Crystal record: InCoSb (F-43m)

This crystal was built from InNiSb (F-43m) by replacing Ni by Co.

Structure relaxed by r2SCAN in the program VASP. Also run on that structure: RPA@r2SCAN (VASP). Relaxed separately: PBEsol (Quantum ESPRESSO) and the machine-learned potential SevenNet-0.

Computing times, on virtual CPUs of a shared AMD EPYC server
Method | k-points | One run
r2SCAN (VASP) | 11×11×11 | not given
PBEsol (Quantum ESPRESSO) | 11×11×11 | 2.1 min on 1 CPU
OFR2 (VASP) | 11×11×11 | not given
RPA@r2SCAN (VASP) | n/a | not given
SevenNet-0 | n/a | under 1 s on 1 CPU
PBEsol+DMFT (w2dynamics) | 18×18×18 | not given
One run is the wall time to compute the 3-atom cell from scratch, at fixed geometry with those k-points, plus any analysis of its bands, orbitals and charges, which differs between methods. The RPA's time for a cell covers about twenty starts of its program, on the primitive cell and several k-meshes, which count as one run. DMFT's k-points and times are for primitive cells, which can have fewer atoms, and one run covers its bands and all the iterations of its loop.

The properties listed below are for a state with no moment on Co. The RPA's numerical error is about 5 meV per atom in a crystal with a clear gap and 15 in one without, or at times three times that, so it doesn't resolve smaller differences. Its formation energies count from magnetic elements whose own energies can be 0.1 to 0.2 eV per atom off. The Fermi velocity is from interpolated bands, which at times puts it 10 to 20% too low. The density of states is a broadened average over interpolated bands, and can be 20% or more from the value at the Fermi level itself.

Cubic, F-43m (No. 216), with a = 6.150 Å
Co 4a (0, 0, 0)
In 4c (1/4, 1/4, 1/4)
Sb 4d (1/4, 1/4, 3/4)

At 0 K, PBEsol finds no imaginary vibration at the zone centre.

Property | Method and value
Formation energy (eV/atom) | r2SCAN gives 0.010, PBEsol gives −0.039, RPA@r2SCAN gives −0.031, SevenNet-0 gives −0.067
Volume per atom (Å³) | r2SCAN gives 19.38, PBEsol gives 19.00, SevenNet-0 gives 19.99
Bulk modulus (GPa) | r2SCAN gives 102, PBEsol gives 107, SevenNet-0 gives 104
Density of states at E_F (states/eV per atom) | r2SCAN gives 0.64, PBEsol gives 0.64
Shear modulus (GPa) | r2SCAN gives 39, PBEsol gives 39, SevenNet-0 gives 23
Debye temperature from elasticity (K) | r2SCAN gives 269, PBEsol gives 267, SevenNet-0 gives 207
Highest phonon at Γ (cm⁻¹) | PBEsol gives 182, SevenNet-0 gives 134
Mean Fermi velocity (10⁵ m/s) | r2SCAN gives 5.1, PBEsol gives 5.0

It has no band gap in r2SCAN, and the states at the Fermi level are mainly Co d. Dynamical mean-field theory (PBEsol+DMFT in w2dynamics; U = 7.3 eV and J = 0.88 eV on Co d; a static U of 2 eV on Sb p) describes the paramagnet at 600 K. Such results depend on U and J, and some true Mott insulators stay metals. The paramagnet is a Fermi liquid. It has a mass enhancement of 1.3 and no large unscreened d moment.